Relaxed structures: LiRuPb2O6

In LiRuPb2O6, one O atom in 24 (site 3 of 3) was replaced by N, S or Cl. All runs used one cell of 40 atoms, in which the atoms and the lattice relaxed.

LiRuPb2O6 (P21/c), spin-polarized, relaxed in r2SCAN:
{"group": "P2_1/c", "cell": {"a": 5.457, "b": 5.565, "c": 9.552, "beta": 123.35}, "sites": [["Li", "2a", 0, 0, 0], ["O", "4e", 0.1664, 0.1972, 0.4478], ["O", "4e", 0.2438, 0.723, 0.4316], ["O", "4e", 0.3872, 0.0506, 0.2709], ["Pb", "4e", 0.219, 0.0503, 0.7412], ["Ru", "2d", 0.5, 0, 0.5]]}

LiRuPb2O6 (P21/c), spin-polarized, relaxed in PBEsol (doubtful):
{"group": "P2_1/c", "cell": {"a": 5.495, "b": 5.603, "c": 9.484, "beta": 124.54}, "sites": [["Li", "2a", 0, 0, 0], ["O", "4e", 0.1714, 0.1931, 0.4513], ["O", "4e", 0.2568, 0.723, 0.4417], ["O", "4e", 0.3692, 0.0387, 0.2665], ["Pb", "4e", 0.2286, 0.0506, 0.7441], ["Ru", "2d", 0.5, 0, 0.5]]}

N substituting for O (site 3 of 3) in LiRuPb2O6 (P21/c), 1 in 24, spin-polarized, relaxed in r2SCAN:
40
Lattice="5.5003 5.6098 -0.0272 -5.4301 5.5409 -0.0018 -5.2856 -0.0537 8.0058" pbc="T T T"
Ru -2.722 2.826 0.034
Li -5.323 5.595 0.049
O -1.126 7.22 0.417
O -1.188 1.698 0.457
O 3.767 4.282 0.567
O -1.687 4.372 0.595
O -3.352 2.547 1.839
Pb 0.005 3.046 1.896
O -3.289 7.935 1.886
Pb -0.071 8.656 1.891
Pb 2.932 5.898 2.029
Pb -2.523 5.851 2.094
O 0.724 5.249 2.15
O -4.69 5.25 2.179
O -0.914 1.515 3.448
O -0.924 7.104 3.359
O -1.362 10.006 3.488
O -1.406 4.49 3.571
Li -2.696 2.812 3.887
Li -2.634 8.348 3.878
Ru -5.365 5.506 4.008
Ru 0.164 5.599 3.958
O -3.781 1.081 4.398
O -4.352 3.914 4.529
O -3.805 6.626 4.48
O -4.188 9.633 4.553
O -6.008 5.698 5.828
O -0.411 5.98 5.785
Pb -8.193 5.207 5.928
Pb -2.629 5.341 5.957
Pb -5.104 8.031 6.022
Pb -5.191 2.502 6.067
N -2.052 2.944 6.237
O -1.869 8.654 6.171
O -9.019 6.653 7.455
O -3.553 6.836 7.452
O -4.002 9.498 7.521
O -4.19 3.73 7.657
Ru -7.918 8.241 7.879
Li -5.293 5.499 7.966

N substituting for O (site 3 of 3) in LiRuPb2O6 (P21/c), 1 in 24, spin-polarized, relaxed in PBEsol (doubtful):
40
Lattice="5.5082 5.6079 -0.0398 -5.4887 5.5889 0.0296 -5.3502 -0.0163 7.8736" pbc="T T T"
Ru -2.738 2.822 0.037
Li -5.451 5.612 0.03
Li 0.017 5.605 -0.006
O -1.218 1.717 0.405
O -1.186 7.275 0.422
O -1.715 4.339 0.481
O 3.782 4.311 0.482
O -3.312 2.584 1.835
Pb 0.041 3.068 1.863
O -3.289 8.116 1.899
Pb -0.078 8.7 1.889
Pb -2.625 5.928 2.006
Pb 2.876 5.88 1.982
O 0.627 5.344 2.093
O -4.862 5.381 2.147
O -0.955 7.134 3.42
O -0.935 1.536 3.463
O -1.434 10.093 3.52
O -1.44 4.518 3.554
Li -2.699 2.836 3.834
Ru 0.077 5.602 3.916
Li -2.69 8.405 3.864
Ru -5.435 5.584 3.963
O -3.888 1.102 4.332
O -4.383 4.044 4.41
O -3.88 6.701 4.39
O -4.334 9.665 4.428
O -0.437 5.848 5.74
O -5.978 5.762 5.78
Pb -5.307 2.538 5.946
Pb -8.255 5.293 5.882
Pb -2.725 5.367 5.858
Pb -5.19 8.094 5.921
O -2.066 8.61 6.031
N -2.108 2.921 6.058
O -3.639 6.853 7.383
O -4.175 3.828 7.508
O -9.114 6.748 7.482
O -4.121 9.499 7.469
Ru -8.024 8.343 7.749

S substituting for O (site 3 of 3) in LiRuPb2O6 (P21/c), 1 in 24, spin-polarized, relaxed in r2SCAN:
40
Lattice="5.4902 5.5458 -0.0332 -5.5665 5.6208 -0.0036 -5.3495 0.0106 8.1425" pbc="T T T"
Ru -2.775 2.831 0.032
Li -0.047 5.608 -0.005
Ru -2.884 8.347 0.105
O -1.296 1.682 0.419
O -1.738 4.323 0.58
O 3.774 4.25 0.596
O -1.387 7.177 0.569
O -3.394 2.531 1.845
Pb -0.118 3.065 1.938
O -3.477 8.138 1.949
Pb -0.142 8.647 1.913
Pb 2.9 5.816 2.12
Pb -2.611 5.865 2.122
O -4.834 5.317 2.245
O 0.658 5.26 2.208
O -0.919 1.499 3.441
O -0.988 7.089 3.498
O -1.463 4.443 3.555
O -1.476 10.043 3.644
Li -2.913 2.904 3.774
Li -2.769 8.451 3.926
Ru 0.052 5.58 4.025
Ru -5.47 5.609 4.064
O -3.899 1.105 4.421
O -3.918 6.803 4.543
O -4.378 4.11 4.609
O -4.399 9.636 4.612
O -0.524 5.862 5.849
O -5.981 5.887 5.896
Pb -2.798 5.419 6.046
S -1.914 2.866 6.061
Pb -8.298 5.43 6.052
Pb -5.001 8.105 6.069
Pb -5.331 2.577 6.156
O -2.085 8.646 6.308
O -3.789 6.873 7.535
O -9.303 6.863 7.705
O -4.245 9.457 7.679
O -4.149 3.877 7.763
Li -10.897 5.616 8.132

S substituting for O (site 3 of 3) in LiRuPb2O6 (P21/c), 1 in 24, spin-polarized, relaxed in PBEsol (doubtful):
40
Lattice="5.5232 5.5545 -0.0087 -5.5708 5.6008 0.0006 -5.3527 0.0173 8.0189" pbc="T T T"
Ru -2.773 2.818 0.043
Li -5.55 5.601 0.02
Li -0.028 5.624 0.055
Ru -2.845 8.322 0.077
O -1.269 1.687 0.423
O 3.776 4.275 0.507
O -1.327 7.199 0.535
O -1.727 4.318 0.554
O -3.375 2.556 1.838
Pb -0.054 3.093 1.88
O -3.4 8.161 1.938
Pb -0.131 8.648 1.922
Pb 2.92 5.811 2.079
Pb -2.631 5.872 2.082
O -4.875 5.325 2.207
O 0.652 5.329 2.166
O -0.91 1.487 3.421
O -1.412 4.444 3.539
O -0.988 7.09 3.506
O -1.462 10.044 3.611
Li -2.932 2.926 3.703
Li -2.73 8.438 3.904
Ru -5.483 5.612 4.016
Ru 0.068 5.584 3.99
O -3.943 1.125 4.363
O -4.399 4.105 4.505
O -3.938 6.768 4.458
O -4.374 9.662 4.518
O -5.993 5.833 5.816
O -0.476 5.809 5.81
S -1.973 2.812 5.933
Pb -8.322 5.393 5.967
Pb -2.771 5.417 5.987
Pb -5.012 8.116 6.02
Pb -5.332 2.565 6.06
O -2.082 8.615 6.22
O -3.708 6.872 7.528
O -4.164 9.479 7.617
O -4.181 3.834 7.698
O -9.243 6.795 7.671

Cl substituting for O (site 3 of 3) in LiRuPb2O6 (P21/c), 1 in 24, spin-polarized, relaxed in r2SCAN:
40
Lattice="5.4785 5.5429 -0.0277 -5.6678 5.7279 0.0199 -5.4058 0.0849 8.0909" pbc="T T T"
Li -5.607 5.709 0.046
Ru -2.857 2.891 0.071
Li -0.091 5.684 0.098
Ru -3.048 8.457 0.194
O -1.337 1.75 0.447
O 3.723 4.258 0.539
O -1.786 4.407 0.565
O -1.507 7.313 0.558
O -3.441 2.65 1.892
Pb -0.174 3.15 1.941
Pb -0.23 8.728 1.909
O -3.588 8.251 1.955
Pb -2.686 5.91 2.123
Pb 2.872 5.866 2.101
O -4.942 5.386 2.201
O 0.584 5.382 2.164
O -0.896 1.489 3.404
O -1.5 4.517 3.548
O -1.024 7.19 3.509
O -1.591 10.132 3.601
Li -3.06 3.01 3.78
Li -2.822 8.547 3.931
Ru -5.561 5.698 4.029
Ru 0.029 5.654 4.004
O -3.905 1.16 4.383
O -4.004 6.86 4.438
O -4.554 9.819 4.533
O -4.509 4.181 4.588
O -0.52 5.922 5.831
O -6.102 6.014 5.842
Cl -2.055 2.894 5.956
Pb -8.427 5.551 6.036
Pb -5.093 8.198 6.017
Pb -2.855 5.597 6.065
Pb -5.453 2.66 6.153
O -2.248 8.702 6.272
O -3.89 6.997 7.64
O -9.448 7.028 7.67
O -4.332 9.614 7.691
O -4.3 3.902 7.806

Cl substituting for O (site 3 of 3) in LiRuPb2O6 (P21/c), 1 in 24, spin-polarized, relaxed in PBEsol (doubtful):
40
Lattice="5.5132 5.5676 -0.0294 -5.6579 5.7081 0.0226 -5.4215 0.0639 7.9889" pbc="T T T"
Li -5.622 5.689 0.041
Ru -2.83 2.875 0.06
Li -0.1 5.709 0.069
Ru -3.002 8.45 0.193
O -1.305 1.75 0.403
O 3.754 4.264 0.472
O -1.773 4.4 0.493
O -1.478 7.307 0.528
O -3.362 2.667 1.879
Pb -0.146 3.159 1.932
Pb -0.167 8.708 1.893
O -3.511 8.284 1.951
O 0.559 5.478 2.134
Pb -2.707 5.9 2.084
Pb 2.883 5.876 2.05
O -5.001 5.413 2.162
O -0.913 1.482 3.403
O -1.481 4.518 3.519
O -1.047 7.189 3.53
O -1.57 10.154 3.594
Li -3.047 3.005 3.736
Li -2.712 8.502 3.934
Ru -5.561 5.684 3.98
Ru 0.021 5.662 3.961
O -3.997 6.811 4.344
O -3.985 1.182 4.375
O -4.538 9.841 4.414
O -4.505 4.18 4.485
O -0.516 5.843 5.791
O -6.064 5.957 5.789
Cl -2.079 2.854 5.865
Pb -5.076 8.21 5.937
Pb -8.406 5.504 5.951
Pb -2.856 5.559 5.993
Pb -5.453 2.603 6.065
O -2.274 8.655 6.155
O -9.423 7.003 7.615
O -3.826 6.971 7.597
O -4.277 9.601 7.639
O -4.253 3.902 7.699
